Relaxed structures: Zr3Si3N8

A uniaxial stress strained Zr3Si3N8 along [0001]. Positive strain is tensile. Indices refer to the conventional cell of the ordered crystal (R3). The atoms and the rest of the lattice relaxed, so that the only stress is the imposed one.

Zr3Si3N8 (R3), -0.8% uniaxial strain along [0001], relaxed in PBE (VASP):
{"group": "R3", "cell": {"a": 9.321, "c": 6.693}, "sites": [["N", "3a", 0, 0, 0.5031], ["N", "3a", 0, 0, 0.9238], ["N", "9b", 0.0032, 0.4608, 0.0612], ["N", "9b", 0.1116, 0.7537, 0.8001], ["Si", "9b", 0.1704, 0.721, 0.5593], ["Zr", "9b", 0.2062, 0.4274, 0.1037]]}

Zr3Si3N8 (R3), +0.8% uniaxial strain along [0001], relaxed in PBE (VASP):
{"group": "R3", "cell": {"a": 9.276, "c": 6.801}, "sites": [["N", "3a", 0, 0, 0.5048], ["N", "3a", 0, 0, 0.9204], ["N", "9b", 0.0027, 0.4607, 0.0613], ["N", "9b", 0.1124, 0.7522, 0.7996], ["Si", "9b", 0.1698, 0.7206, 0.5588], ["Zr", "9b", 0.2061, 0.4263, 0.1052]]}

Zr3Si3N8 (R3), +1.6% uniaxial strain along [0001], relaxed in PBE (VASP):
{"group": "R3", "cell": {"a": 9.255, "c": 6.855}, "sites": [["N", "3a", 0, 0, 0.506], ["N", "3a", 0, 0, 0.9189], ["N", "9b", 0.0025, 0.4607, 0.0613], ["N", "9b", 0.1129, 0.7515, 0.7993], ["Si", "9b", 0.1695, 0.7204, 0.5584], ["Zr", "9b", 0.206, 0.4259, 0.106]]}

Zr3Si3N8 (R3), +1.6% uniaxial strain along [0001], other dimensions held, relaxed in PBE (VASP):
{"group": "R3", "cell": {"a": 9.298, "c": 6.855}, "sites": [["N", "3a", 0, 0, 0.5012], ["N", "3a", 0, 0, 0.9184], ["N", "9b", 0.001, 0.4594, 0.0621], ["N", "9b", 0.1124, 0.7507, 0.8001], ["Si", "9b", 0.169, 0.7198, 0.559], ["Zr", "9b", 0.2043, 0.426, 0.1056]]}
